Relaxed structures from a DFT study of Sn on P's site in GaP (F-43m)

They can include metastable forms and reference structures, such as a clean host or a free molecule. Learned potentials proposed many of the starting structures, and made any amorphous part.

A periodic cell (Ga27P26Sn, charge +1), relaxed in HSE06:
54
Lattice="-8.178 0 8.178 0 8.178 8.178 -8.178 8.178 0" pbc="T T T"
Ga -2.734 5.454 2.738
Ga -5.332 8.067 2.854
P -9.492 9.52 4.046
P -4.093 4.062 4.08
P -6.812 6.766 4.114
Ga -5.435 5.453 5.441
Ga -2.725 8.165 5.45
Ga -2.725 2.745 5.451
Ga -10.901 5.454 5.451
Ga -0.014 5.453 5.459
Ga -8.142 8.173 5.456
Ga -5.428 10.883 5.466
P -6.864 4.138 6.767
P -9.556 6.845 6.799
P -4.085 6.798 6.813
P -6.803 9.536 6.819
P -9.532 12.239 6.82
P -12.309 9.521 6.86
Ga -0.117 8.069 8.048
Ga -5.356 3.01 8.076
Ga -8.187 5.508 8.165
Ga -2.713 5.454 8.161
Ga -10.9 8.175 8.211
Ga -5.443 8.171 8.171
Ga -8.168 10.889 8.186
Ga -2.733 10.883 8.157
Ga -5.454 13.615 8.181
P -9.579 4.133 9.49
P -12.243 6.77 9.542
P -6.811 6.824 9.54
Sn -14.988 9.445 9.538
P -4.088 9.536 9.531
P -6.812 12.254 9.54
P -9.561 14.946 9.538
P -9.535 9.536 9.55
P -12.222 12.313 9.592
Ga -5.436 5.511 10.916
Ga -8.182 8.17 10.908
Ga -2.724 8.176 10.869
Ga -10.89 10.884 10.923
Ga -5.458 10.888 10.893
Ga -8.172 13.615 10.898
Ga -8.271 3.009 11.008
P -9.54 6.798 12.266
P -12.228 9.526 12.303
P -6.822 9.536 12.261
P -14.936 12.314 12.314
P -9.541 12.269 12.27
P -12.245 15.025 12.285
Ga -5.483 8.176 13.626
Ga -8.194 10.884 13.616
P -9.575 9.525 14.953
P -12.259 12.269 14.991
P -14.991 14.942 14.965

A periodic cell (Ga27P26Sn, charge -1), relaxed in HSE06:
54
Lattice="-8.178 0 8.178 0 8.178 8.178 -8.178 8.178 0" pbc="T T T"
Ga -5.447 2.732 2.728
Ga -8.177 5.46 2.727
Ga -10.896 8.177 2.727
Ga -0.079 2.803 2.807
Ga -5.382 8.108 2.792
P -4.085 4.096 4.089
P -6.807 6.795 4.111
P -9.569 9.545 4.12
Ga -2.724 2.727 5.45
Ga -5.46 5.46 5.447
Ga -8.176 8.177 5.445
Ga -8.171 2.724 5.465
Ga -10.901 5.447 5.452
Ga -13.626 8.177 5.457
P -6.801 4.115 6.789
P -9.533 6.809 6.818
P -4.083 6.817 6.81
P -12.233 9.545 6.783
P -6.814 9.542 6.814
P -9.54 12.274 6.812
Ga -5.366 2.803 8.096
Ga -0.067 8.106 8.109
Ga -10.888 2.724 8.18
Ga -8.171 5.439 8.181
Ga -13.625 5.461 8.175
Ga -10.906 8.177 8.175
Ga -5.446 8.178 8.174
Ga -8.179 10.911 8.174
Ga -10.899 13.638 8.185
P -12.241 6.794 9.546
P -6.811 6.814 9.541
P -9.539 9.541 9.538
P -4.085 9.54 9.543
Sn -14.992 9.56 9.538
P -12.236 12.296 9.531
P -6.812 12.269 9.54
P -9.563 14.971 9.535
P -9.564 4.116 9.551
Ga -10.905 5.461 10.893
Ga -8.179 8.177 10.906
Ga -10.913 10.904 10.901
Ga -13.63 13.619 10.901
P -9.542 6.817 12.27
P -12.246 9.533 12.284
P -6.81 9.54 12.267
P -15 12.294 12.293
P -9.535 12.259 12.267
P -12.266 14.988 12.265
Ga -10.903 8.199 13.628
Ga -13.63 10.903 13.617
Ga -16.345 13.638 13.631
P -9.557 9.531 14.973
P -12.264 12.258 14.994
P -14.996 14.972 14.969

A periodic cell (Ga27P26Sn, net moment 1 μB), relaxed in HSE06:
54
Lattice="-8.178 0 8.178 0 8.178 8.178 -8.178 8.178 0" pbc="T T T"
Ga -8.171 5.452 2.721
Ga -5.361 8.09 2.815
P -4.088 4.081 4.087
P -6.809 6.787 4.108
P -9.528 9.535 4.081
Ga -2.723 2.731 5.448
Ga -5.452 5.458 5.443
Ga -10.9 5.449 5.451
Ga 0.001 5.458 5.458
Ga -8.157 8.178 5.45
P -6.833 4.124 6.78
P -9.544 6.83 6.806
P -4.085 6.807 6.811
P -12.269 9.532 6.819
P -6.807 9.543 6.814
P -9.539 12.256 6.815
Ga -5.365 2.903 8.09
Ga -0.082 8.09 8.081
Ga -13.628 5.452 8.178
Ga -8.179 5.475 8.172
Ga -2.715 5.46 8.175
Ga -10.901 8.176 8.194
Ga -5.444 8.177 8.171
Ga -8.173 10.901 8.179
P -9.569 4.125 9.52
P -12.243 6.787 9.545
P -6.81 6.82 9.54
Sn -14.992 9.494 9.539
P -9.538 9.542 9.544
P -4.085 9.542 9.535
P -6.81 12.264 9.538
P -9.557 14.966 9.537
P -12.229 12.304 9.561
Ga -10.908 5.457 10.901
Ga -5.444 5.477 10.908
Ga -8.179 8.178 10.905
Ga -2.72 8.18 10.885
Ga -10.903 10.892 10.914
Ga -5.451 10.902 10.899
Ga -8.251 2.904 10.985
P -9.539 6.809 12.266
P -12.239 9.523 12.29
P -6.815 9.542 12.264
P -14.968 12.307 12.303
P -9.536 12.266 12.264
P -12.253 15.008 12.273
Ga -10.901 8.183 13.628
Ga -5.465 8.177 13.626
Ga -13.616 10.892 13.626
Ga -8.185 10.892 13.629
P -9.56 9.525 14.967
P -12.263 12.264 14.993
P -14.991 14.962 14.967
Ga -10.897 10.892 16.344

A periodic cell (Ga27P26Sn, charge +3), relaxed in HSE06:
54
Lattice="-8.178 0 8.178 0 8.178 8.178 -8.178 8.178 0" pbc="T T T"
Ga -5.461 5.441 0.026
Ga -8.144 5.44 2.718
Ga -2.731 5.452 2.748
Ga -0.265 3.019 2.966
Ga -5.223 8.071 2.965
P -4.09 4.075 4.085
P -6.809 6.797 4.113
P -9.533 9.475 4.09
Ga -5.429 5.448 5.449
Ga -2.725 8.143 5.449
Ga -2.722 2.764 5.453
Ga -10.903 5.462 5.451
Ga -0.023 5.45 5.458
Ga -8.137 8.17 5.498
Ga -5.439 10.884 5.51
P -6.878 4.099 6.784
P -9.544 6.82 6.812
P -4.089 6.803 6.821
P -12.264 9.476 6.818
P -6.805 9.536 6.839
P -9.526 12.249 6.827
Ga -5.214 3.017 7.907
Ga -0.254 8.079 7.909
Ga -2.712 5.455 8.149
Ga -8.168 5.501 8.183
Ga -10.858 8.172 8.216
Ga -5.449 8.17 8.182
Ga -8.159 10.895 8.193
Ga -2.788 10.894 8.168
P -9.565 4.098 9.474
P -12.249 6.802 9.54
P -6.813 6.825 9.541
P -9.515 9.538 9.546
P -4.108 9.54 9.537
P -6.809 12.262 9.543
Sn -14.976 9.334 9.551
P -12.249 12.257 9.601
P -9.532 14.992 9.56
Ga -5.461 5.495 10.891
Ga -8.173 8.172 10.902
Ga -2.77 8.179 10.874
Ga -10.844 10.882 10.915
Ga -5.457 10.9 10.895
P -6.815 9.539 12.244
P -9.531 6.802 12.262
P -12.197 9.58 12.336
P -14.931 12.26 12.283
P -9.538 12.3 12.256
P -12.263 14.992 12.264
Ga -5.477 8.176 13.579
Ga -8.183 10.895 13.562
P -9.614 9.601 14.914
P -12.274 12.299 14.994
P -14.975 14.987 14.989

A periodic cell (Ga27P26Sn, charge +1), relaxed in HSE06:
54
Lattice="-8.178 0 8.178 0 8.178 8.178 -8.178 8.178 0" pbc="T T T"
Ga -5.455 5.453 0.015
Ga -8.158 5.453 2.722
Ga -2.726 5.453 2.73
Ga -0.165 2.892 2.875
Ga -5.302 8.101 2.879
P -4.088 4.086 4.086
P -6.803 6.796 4.109
P -9.561 9.499 4.114
Ga -5.446 5.452 5.449
Ga -2.723 2.748 5.451
Ga -10.9 5.453 5.452
Ga -0.003 5.453 5.453
Ga -8.151 8.17 5.471
Ga -2.723 8.159 5.451
Ga -5.443 10.892 5.476
P -6.843 4.109 6.786
P -9.542 6.82 6.812
P -4.089 6.805 6.819
P -12.24 9.5 6.79
P -6.81 9.539 6.827
P -9.531 12.262 6.82
Ga -5.304 2.891 8.007
Ga -0.161 8.105 8.008
Ga -8.172 5.477 8.178
Ga -2.72 5.454 8.169
Ga -10.884 8.171 8.202
Ga -5.448 8.174 8.177
Ga -8.169 10.904 8.184
Ga -2.752 10.899 8.173
P -9.563 4.108 9.509
P -12.247 6.798 9.549
P -6.813 6.82 9.54
P -9.526 9.54 9.543
P -4.098 9.54 9.539
P -6.811 12.266 9.542
P -9.546 14.979 9.545
Sn -14.977 9.487 9.552
P -12.245 12.277 9.569
Ga -5.455 5.475 10.899
Ga -8.176 8.174 10.903
Ga -2.746 8.174 10.884
Ga -10.878 10.892 10.909
Ga -5.453 10.907 10.899
P -9.533 6.805 12.263
P -6.813 9.54 12.253
P -12.214 9.556 12.317
P -14.961 12.277 12.287
P -9.537 12.282 12.259
P -12.261 14.991 12.268
Ga -5.468 8.173 13.605
Ga -8.179 10.9 13.598
P -9.59 9.569 14.938
P -12.271 12.281 14.995
P -14.987 14.978 14.981

A periodic cell (Ga27P26Sn, charge +2, net moment 1 μB), relaxed in DD-RSH-CAM:
54
Lattice="-8.178 0 8.178 0 8.178 8.178 -8.178 8.178 0" pbc="T T T"
Ga -2.737 5.455 2.737
Ga -0.187 2.991 2.896
Ga -5.277 8.075 2.907
P -4.091 4.064 4.078
P -6.817 6.781 4.107
P -9.523 9.481 4.072
Ga -2.723 2.749 5.447
Ga -5.434 5.452 5.436
Ga -2.726 8.145 5.445
Ga -0.015 5.453 5.456
Ga -8.139 8.168 5.479
Ga -5.436 10.88 5.488
P -6.873 4.118 6.767
P -9.549 6.824 6.799
P -4.091 6.795 6.816
P -12.278 9.482 6.825
P -6.806 9.535 6.831
P -9.53 12.242 6.819
Ga -5.284 2.99 7.978
Ga -0.191 8.08 7.97
Ga -8.178 5.501 8.172
Ga -2.711 5.455 8.154
Ga -10.872 8.168 8.209
Ga -5.447 8.169 8.174
Ga -8.164 10.893 8.186
Ga -2.769 10.888 8.159
Ga -5.459 13.615 8.192
P -9.578 4.113 9.477
P -12.248 6.788 9.532
P -6.813 6.823 9.534
Sn -14.982 9.422 9.541
P -9.521 9.534 9.542
P -4.103 9.537 9.53
P -6.811 12.255 9.538
P -12.237 12.28 9.591
P -9.549 14.969 9.551
Ga -5.453 5.499 10.897
Ga -8.177 8.168 10.899
Ga -2.758 8.173 10.868
Ga -10.862 10.881 10.912
Ga -5.458 10.894 10.89
Ga -8.157 13.615 10.891
P -6.819 9.536 12.243
P -9.533 6.795 12.257
P -12.206 9.558 12.321
P -14.934 12.282 12.295
P -9.539 12.284 12.257
P -12.256 14.998 12.272
Ga -5.482 8.172 13.59
Ga -8.188 10.888 13.579
Ga -10.902 13.629 13.625
P -9.603 9.569 14.922
P -12.271 12.284 14.988
P -14.976 14.964 14.973

A periodic cell (Ga27P26Sn, charge +1), relaxed in DD-RSH-CAM:
54
Lattice="-8.178 0 8.178 0 8.178 8.178 -8.178 8.178 0" pbc="T T T"
Ga -2.731 5.446 2.732
Ga -5.336 8.068 2.85
P -9.48 9.525 4.034
P -4.088 4.063 4.085
P -6.809 6.768 4.113
Ga -5.442 5.446 5.444
Ga -2.725 2.731 5.45
Ga -10.901 5.454 5.452
Ga -8.139 8.175 5.452
Ga -2.724 8.168 5.45
Ga -5.428 10.879 5.467
Ga -8.186 13.624 5.456
P -6.874 4.135 6.771
P -4.083 6.794 6.809
P -9.56 6.856 6.796
P -6.803 9.536 6.82
P -9.537 12.239 6.816
P -12.321 9.527 6.872
Ga -5.365 3.016 8.085
Ga -0.112 8.07 8.052
Ga -8.19 5.515 8.163
Ga -10.905 8.178 8.214
Ga -5.44 8.168 8.169
Ga -8.169 10.889 8.183
Ga -2.734 10.878 8.157
Ga -10.895 13.625 8.167
Ga -5.455 13.617 8.184
P -9.574 4.13 9.48
P -12.245 6.772 9.546
P -6.812 6.827 9.541
Sn -14.989 9.444 9.538
P -9.534 9.537 9.549
P -4.09 9.537 9.531
P -6.813 12.254 9.54
P -9.56 14.947 9.535
P -12.226 12.31 9.601
Ga -5.433 5.519 10.919
Ga -8.184 8.168 10.911
Ga -2.719 8.178 10.866
Ga -10.89 10.878 10.924
Ga -5.456 10.89 10.896
Ga -8.169 13.617 10.897
Ga -8.262 3.015 10.999
P -9.543 6.793 12.268
P -12.233 9.523 12.299
P -6.821 9.536 12.261
P -14.926 12.312 12.308
P -9.54 12.27 12.267
P -12.241 15.036 12.287
Ga -5.485 8.177 13.63
Ga -8.196 10.879 13.614
P -9.569 9.524 14.958
P -12.261 12.27 14.993
P -14.994 14.943 14.966

A periodic cell (Ga27P26Sn, charge -1), relaxed in DD-RSH-CAM:
54
Lattice="-8.178 0 8.178 0 8.178 8.178 -8.178 8.178 0" pbc="T T T"
Ga -5.447 2.732 2.728
Ga -8.178 5.459 2.727
Ga -10.898 8.177 2.727
Ga -0.086 2.807 2.814
Ga -5.379 8.104 2.795
P -4.085 4.098 4.089
P -6.809 6.794 4.112
P -9.571 9.542 4.122
Ga -2.724 2.728 5.45
Ga -5.46 5.46 5.447
Ga -8.176 8.177 5.447
Ga -8.171 2.723 5.465
Ga -13.627 8.177 5.455
P -6.803 4.117 6.788
P -9.533 6.808 6.818
P -4.083 6.817 6.809
P -12.23 9.542 6.78
P -6.814 9.542 6.815
P -9.54 12.275 6.812
Ga -5.359 2.807 8.09
Ga -0.07 8.1 8.105
Ga -10.888 2.723 8.18
Ga -8.17 5.44 8.182
Ga -13.625 5.46 8.174
Ga -10.905 8.176 8.175
Ga -5.446 8.177 8.173
Ga -8.179 10.911 8.174
Ga -10.899 13.638 8.184
P -9.566 4.118 9.549
P -12.24 6.793 9.543
P -6.811 6.816 9.541
P -9.538 9.541 9.538
P -4.086 9.541 9.543
Sn -14.992 9.563 9.537
P -12.235 12.297 9.533
P -6.812 12.27 9.54
P -9.564 14.97 9.538
Ga -10.905 5.461 10.893
Ga -8.179 8.177 10.907
Ga -10.912 10.903 10.901
Ga -13.631 13.619 10.9
P -9.543 6.817 12.27
P -12.245 9.535 12.285
P -6.81 9.541 12.266
P -14.998 12.296 12.294
P -9.535 12.259 12.268
P -12.267 14.987 12.265
Ga -10.903 8.199 13.628
Ga -13.63 10.902 13.617
Ga -16.345 13.638 13.631
Ga -10.901 13.625 13.63
P -9.557 9.533 14.973
P -12.264 12.258 14.994
P -14.993 14.97 14.967

A periodic cell (Ga27P26Sn, net moment 1 μB), relaxed in DD-RSH-CAM:
54
Lattice="-8.178 0 8.178 0 8.178 8.178 -8.178 8.178 0" pbc="T T T"
Ga -5.45 5.451 0.001
Ga -8.171 5.451 2.721
Ga -5.356 8.085 2.82
P -4.087 4.08 4.088
P -6.811 6.785 4.11
P -9.527 9.534 4.081
Ga -2.723 2.728 5.448
Ga -5.452 5.457 5.443
Ga -10.9 5.448 5.451
Ga 0 5.457 5.458
Ga -8.157 8.178 5.451
P -6.837 4.126 6.778
P -9.545 6.831 6.805
P -4.085 6.807 6.811
P -12.269 9.531 6.82
P -6.807 9.543 6.815
P -9.539 12.255 6.815
Ga -5.362 2.908 8.087
Ga -0.087 8.084 8.075
Ga -8.18 5.477 8.171
Ga -2.715 5.459 8.175
Ga -10.901 8.177 8.194
Ga -5.444 8.177 8.171
Ga -8.173 10.901 8.179
P -9.571 4.127 9.516
P -12.241 6.786 9.542
P -6.811 6.822 9.54
Sn -14.992 9.496 9.539
P -9.537 9.542 9.544
P -4.087 9.542 9.535
P -6.811 12.264 9.538
P -9.559 14.964 9.539
P -12.228 12.306 9.565
Ga -10.908 5.456 10.902
Ga -5.443 5.479 10.909
Ga -8.179 8.177 10.906
Ga -2.721 8.181 10.885
Ga -10.901 10.891 10.914
Ga -5.451 10.902 10.899
Ga -8.254 2.91 10.989
P -9.54 6.809 12.266
P -12.238 9.526 12.291
P -6.814 9.543 12.263
P -14.964 12.309 12.306
P -9.536 12.267 12.264
P -12.252 15.009 12.274
Ga -10.901 8.182 13.628
Ga -5.465 8.178 13.626
Ga -13.615 10.891 13.628
Ga -8.185 10.891 13.627
P -9.562 9.528 14.966
P -12.263 12.265 14.993
P -14.988 14.96 14.965
Ga -10.899 10.891 16.344

A periodic cell (Ga27P26Sn, charge +3), relaxed in DD-RSH-CAM:
54
Lattice="-8.178 0 8.178 0 8.178 8.178 -8.178 8.178 0" pbc="T T T"
Ga -5.463 5.444 0.028
Ga -8.142 5.444 2.716
Ga -2.732 5.45 2.747
Ga -0.265 3.016 2.964
Ga -5.22 8.076 2.968
P -4.09 4.071 4.085
P -6.809 6.799 4.112
P -9.533 9.471 4.091
Ga -5.43 5.446 5.448
Ga -2.725 8.136 5.449
Ga -2.721 2.759 5.453
Ga -0.02 5.448 5.459
Ga -10.903 5.462 5.451
Ga -8.136 8.169 5.499
Ga -5.437 10.884 5.512
P -6.881 4.099 6.782
P -9.544 6.82 6.811
P -4.09 6.8 6.824
P -12.263 9.472 6.817
P -6.803 9.536 6.838
P -9.524 12.246 6.829
Ga -5.216 3.014 7.907
Ga -0.256 8.084 7.906
Ga -8.169 5.5 8.182
Ga -2.71 5.452 8.152
Ga -10.858 8.172 8.216
Ga -5.449 8.169 8.182
Ga -8.158 10.893 8.194
Ga -2.791 10.895 8.166
P -9.568 4.099 9.47
P -12.251 6.805 9.54
P -6.813 6.823 9.54
P -9.516 9.538 9.547
P -4.107 9.54 9.536
P -6.808 12.262 9.543
Sn -14.977 9.35 9.551
P -12.248 12.256 9.603
P -9.531 14.995 9.559
Ga -5.461 5.493 10.892
Ga -8.172 8.17 10.902
Ga -2.77 8.178 10.873
Ga -10.841 10.883 10.917
Ga -5.457 10.897 10.895
P -6.817 9.539 12.245
P -9.529 6.799 12.261
P -12.192 9.585 12.341
P -14.928 12.258 12.284
P -9.536 12.305 12.253
P -12.263 14.991 12.264
Ga -5.478 8.175 13.579
Ga -8.185 10.896 13.559
P -9.621 9.606 14.908
P -12.277 12.305 14.996
P -14.975 14.99 14.99

A periodic cell (Ga27P26Sn, charge +1), relaxed in DD-RSH-CAM:
54
Lattice="-8.178 0 8.178 0 8.178 8.178 -8.178 8.178 0" pbc="T T T"
Ga -5.455 5.452 0.016
Ga -8.157 5.452 2.721
Ga -2.727 5.452 2.729
Ga -0.167 2.894 2.878
Ga -5.297 8.099 2.885
P -4.088 4.086 4.086
P -6.805 6.796 4.109
P -9.561 9.496 4.114
Ga -5.446 5.451 5.449
Ga -2.723 2.746 5.451
Ga -10.9 5.453 5.452
Ga -0.002 5.452 5.453
Ga -8.15 8.169 5.473
Ga -2.723 8.156 5.451
Ga -5.443 10.892 5.479
P -6.847 4.11 6.785
P -9.543 6.819 6.812
P -4.09 6.803 6.819
P -12.239 9.497 6.79
P -6.81 9.54 6.829
P -9.532 12.262 6.82
Ga -5.302 2.893 8.004
Ga -0.165 8.103 8.003
Ga -8.172 5.478 8.179
Ga -2.719 5.453 8.17
Ga -10.882 8.171 8.202
Ga -5.448 8.174 8.177
Ga -8.169 10.905 8.184
Ga -2.755 10.899 8.173
P -9.565 4.109 9.505
P -12.247 6.798 9.547
P -6.813 6.822 9.54
P -9.525 9.54 9.542
P -4.099 9.541 9.539
P -6.811 12.265 9.542
P -9.546 14.979 9.547
Sn -14.978 9.491 9.551
P -12.245 12.277 9.572
Ga -5.455 5.476 10.898
Ga -8.176 8.174 10.904
Ga -2.747 8.174 10.884
Ga -10.876 10.891 10.909
Ga -5.452 10.907 10.899
P -9.533 6.804 12.263
P -6.813 9.541 12.252
P -12.211 9.56 12.321
P -14.958 12.277 12.287
P -9.536 12.283 12.258
P -12.26 14.991 12.269
Ga -5.468 8.173 13.603
Ga -8.179 10.899 13.596
P -9.594 9.573 14.935
P -12.271 12.283 14.995
P -14.985 14.978 14.981
